Relaxed structures: Ag2CdGeS2Se2

In Ag2CdGeS2Se2, every Cd atom was replaced by Ca, Zn or Hg. Each began in the structure of Ag2CdGeS2Se2, and the atoms and the lattice relaxed within its symmetry.

Ag2CaGeS2Se2 (Fmm2), relaxed in PBEsol (VASP):
{"group": "Fmm2", "cell": {"a": 8.568, "b": 8.949, "c": 10.157}, "sites": [["Ag", "8b", 0.25, 0.25, 0.496], ["Ca", "4a", 0, 0, 0.8088], ["Ge", "4a", 0, 0, 0.2566], ["S", "8c", 0, 0.2053, 0.3811], ["Se", "8d", 0.2297, 0, 0.128]]}

Ag2CaGeS2Se2 (Fmm2), relaxed in r2SCAN (VASP):
{"group": "Fmm2", "cell": {"a": 8.659, "b": 8.983, "c": 10.369}, "sites": [["Ag", "8b", 0.25, 0.25, 0.4974], ["Ca", "4a", 0, 0, 0.8016], ["Ge", "4a", 0, 0, 0.2581], ["S", "8c", 0, 0.2046, 0.3794], ["Se", "8d", 0.2259, 0, 0.1311]]}

Ag2ZnGeS2Se2 (Fmm2), held on the lattice of Ag2CdGeS2Se2, relaxed in HSE06 (VASP):
{"group": "Fmm2", "cell": {"a": 8.042, "b": 8.254, "c": 11.995}, "sites": [["Ag", "8b", 0.25, 0.25, 0.4996], ["Ge", "4a", 0, 0, 0.7354], ["S", "8d", 0.2339, 0, 0.6286], ["Se", "8c", 0, 0.2392, 0.8491], ["Zn", "4a", 0, 0, 0.2347]]}

Ag2ZnGeS2Se2 (Fmm2), held on the lattice of Ag2CdGeS2Se2, relaxed in PBEsol (VASP):
{"group": "Fmm2", "cell": {"a": 7.984, "b": 8.214, "c": 11.683}, "sites": [["Ag", "8b", 0.25, 0.25, 0.001], ["Ge", "4a", 0, 0, 0.7358], ["S", "8d", 0.2381, 0, 0.6241], ["Se", "8c", 0, 0.2435, 0.8529], ["Zn", "4a", 0, 0, 0.233]]}

Ag2ZnGeS2Se2 (Fmm2), held on the lattice of Ag2CdGeS2Se2, relaxed in r2SCAN (VASP):
{"group": "Fmm2", "cell": {"a": 8.03, "b": 8.254, "c": 11.905}, "sites": [["Ag", "8b", 0.25, 0.25, 0.0004], ["Ge", "4a", 0, 0, 0.7359], ["S", "8d", 0.2358, 0, 0.6273], ["Se", "8c", 0, 0.2414, 0.85], ["Zn", "4a", 0, 0, 0.2333]]}
